Relaxed structures: TaNbP2

In TaNbP2, a fraction x of the P atoms was replaced by N. Every composition used one cell of 12 atoms with 6 of these sites, and the atoms and the lattice relaxed.

TaNbP2 (C2), relaxed in PBEsol (VASP):
{"group": "C2", "cell": {"a": 4.689, "b": 11.277, "c": 7.412, "beta": 108.38}, "sites": [["Nb", "2a", 0, 0.1664, 0], ["Nb", "4c", 0.1649, 0.9165, 0.833], ["P", "2a", 0, 0.7487, 0], ["P", "2b", 0, 0.9997, 0.5], ["P", "4c", 0.1654, 0.2495, 0.333], ["P", "4c", 0.1657, 0.499, 0.8336], ["Ta", "2b", 0, 0.4172, 0.5], ["Ta", "4c", 0.1651, 0.6669, 0.3336]]}

TaNbP2 (C2), relaxed in LDA (SIESTA):
{"group": "C2", "cell": {"a": 4.667, "b": 11.216, "c": 7.377, "beta": 108.38}, "sites": [["Nb", "2a", 0, 0.1663, 0], ["Nb", "4c", 0.1649, 0.9166, 0.8331], ["P", "2a", 0, 0.7485, 0], ["P", "2b", 0, 0.9999, 0.5], ["P", "4c", 0.1651, 0.4991, 0.8328], ["P", "4c", 0.1656, 0.2493, 0.3338], ["Ta", "2b", 0, 0.4172, 0.5], ["Ta", "4c", 0.165, 0.6669, 0.3336]]}

Ta3Nb3P4N2 (P1), relaxed in LDA (SIESTA):
12
Lattice="2.251 -5.5042 -0.0016 2.2298 5.4953 -0.001 -2.2443 0.0047 6.6956" pbc="T T T"
P 2.3 2.729 0.081
Nb 3.369 -0.821 1.116
N 1.124 0.007 1.152
P 2.178 -2.763 2.149
Ta 2.134 1.769 2.318
Ta 1.029 -0.971 3.255
P 3.301 -0.01 3.429
N 0.005 -2.756 4.431
Ta 0.002 1.944 4.461
P 1.174 -0.013 5.492
Nb -1.041 -0.967 5.661
Nb 0.093 -3.725 6.612

Ta3Nb3P2N4 (P1), relaxed in PBEsol (VASP):
12
Lattice="2.1458 -5.3689 0.001 2.1416 5.3673 0.0015 -2.1399 0.0011 6.4632" pbc="T T T"
Nb 3.305 -0.842 1.145
N 1.128 -0.006 1.109
P 2.143 -2.666 2.149
Ta 2.139 1.675 2.153
Ta 0.987 -0.837 3.17
N 3.171 0 3.225
N -0.04 -2.706 4.302
Ta -0.075 1.844 4.373
Nb -1.074 -1.01 5.388
P 1.072 0.007 5.395
Nb 0.083 -3.529 6.399
N 0.053 2.654 6.451

Ta3Nb3P2N4 (P1), relaxed in LDA (SIESTA):
12
Lattice="2.133 -5.3427 0.0009 2.1303 5.3418 0.0011 -2.1287 0.0006 6.4272" pbc="T T T"
Nb 3.287 -0.837 1.138
N 1.124 -0.004 1.104
P 2.129 -2.653 2.141
Ta 2.126 1.667 2.143
Ta 0.98 -0.831 3.15
N 3.151 0.002 3.211
N -0.041 -2.697 4.268
Ta -0.077 1.835 4.348
Nb -1.069 -1.008 5.356
P 1.064 0.009 5.359
Nb 0.084 -3.512 6.364
N 0.053 2.638 6.42

Ta3Nb3PN5 (C2), relaxed in PBEsol (VASP):
{"group": "C2", "cell": {"a": 4.19, "b": 10.472, "c": 6.588, "beta": 107.25}, "sites": [["N", "2b", 0, 0.5028, 0.5], ["N", "4c", 0.155, 0.9997, 0.8245], ["N", "4c", 0.1739, 0.7533, 0.3386], ["Nb", "2a", 0, 0.8417, 0], ["Nb", "4c", 0.1511, 0.5755, 0.8268], ["P", "2a", 0, 0.2445, 0], ["Ta", "2b", 0, 0.0858, 0.5], ["Ta", "4c", 0.1815, 0.3362, 0.3471]]}

Ta3Nb3PN5 (C2), relaxed in LDA (SIESTA):
{"group": "C2", "cell": {"a": 4.168, "b": 10.424, "c": 6.55, "beta": 107.19}, "sites": [["N", "2b", 0, 0.5024, 0.5], ["N", "4c", 0.1544, 0.9995, 0.8232], ["N", "4c", 0.1745, 0.7534, 0.3391], ["Nb", "2a", 0, 0.8419, 0], ["Nb", "4c", 0.1506, 0.5755, 0.8267], ["P", "2a", 0, 0.2446, 0], ["Ta", "2b", 0, 0.0859, 0.5], ["Ta", "4c", 0.1816, 0.3362, 0.3473]]}

TaNbN2 (C2), relaxed in PBEsol (VASP):
{"group": "C2", "cell": {"a": 4.084, "b": 10.219, "c": 6.457, "beta": 108.43}, "sites": [["N", "2a", 0, 0.2522, 0], ["N", "2b", 0, 0.5001, 0.5], ["N", "4c", 0.1668, 0.0008, 0.8315], ["N", "4c", 0.1685, 0.7514, 0.3351], ["Nb", "2a", 0, 0.8335, 0], ["Nb", "4c", 0.1683, 0.583, 0.8341], ["Ta", "2b", 0, 0.0823, 0.5], ["Ta", "4c", 0.1675, 0.3328, 0.3326]]}

TaNbN2 (C2), relaxed in LDA (SIESTA):
{"group": "C2", "cell": {"a": 4.063, "b": 10.174, "c": 6.423, "beta": 108.41}, "sites": [["N", "2a", 0, 0.2525, 0], ["N", "2b", 0, 0.4998, 0.5], ["N", "4c", 0.1666, 0.0006, 0.8304], ["N", "4c", 0.1694, 0.7516, 0.3361], ["Nb", "2a", 0, 0.8336, 0], ["Nb", "4c", 0.1682, 0.5831, 0.8339], ["Ta", "2b", 0, 0.0823, 0.5], ["Ta", "4c", 0.1676, 0.3328, 0.3328]]}
